Relaxed structures: BSe

In BSe, every Se atom was replaced by S or Te. Each began in the structure of BSe, and the atoms and the lattice relaxed within its symmetry.

BSe (Fmm2), relaxed in LDA (VASP):
{"group": "Fmm2", "cell": {"a": 3.207, "b": 14.389, "c": 5.547}, "sites": [["B", "8c", 0, 0.059, 0], ["Se", "8c", 0, 0.1239, 0.6666]]}

BSe (Fmm2), relaxed in PBEsol+D3(BJ) (SIESTA):
{"group": "Fmm2", "cell": {"a": 3.235, "b": 13.913, "c": 5.585}, "sites": [["B", "8c", 0, 0.0618, 0.0001], ["Se", "8c", 0, 0.13, 0.6665]]}

BS (Fmm2), relaxed in rVV10 (our DFT code):
{"group": "Fmm2", "cell": {"a": 3.062, "b": 13.831, "c": 5.296}, "sites": [["B", "8c", 0, 0.0624, 0], ["S", "8c", 0, 0.1242, 0.6666]]}

BTe (Fmm2), unstable to distortion according to a learned potential, relaxed in rVV10 (our DFT code):
{"group": "Fmm2", "cell": {"a": 3.595, "b": 15.468, "c": 6.207}, "sites": [["B", "8c", 0, 0.0552, 0.0001], ["Te", "8c", 0, 0.1241, 0.6665]]}

BTe (Fmm2), unstable to distortion according to a learned potential, relaxed in LDA (VASP):
{"group": "Fmm2", "cell": {"a": 3.513, "b": 15.454, "c": 6.07}, "sites": [["B", "8c", 0, 0.0549, 0.0001], ["Te", "8c", 0, 0.1225, 0.6665]]}

BTe (Fmm2), unstable to distortion according to a learned potential, relaxed in PBEsol+D3(BJ) (SIESTA):
{"group": "Fmm2", "cell": {"a": 3.537, "b": 14.762, "c": 6.093}, "sites": [["B", "8c", 0, 0.0583, 0.0002], ["Te", "8c", 0, 0.13, 0.6664]]}

BS (Fmm2), held on the lattice of BSe, relaxed in rVV10 (our DFT code) (doubtful: two programs disagree under rVV10):
{"group": "Fmm2", "cell": {"a": 3.28, "b": 14.462, "c": 5.67}, "sites": [["B", "8c", 0, 0.0598, 0.9999], ["S", "8c", 0, 0.1175, 0.6667]]}
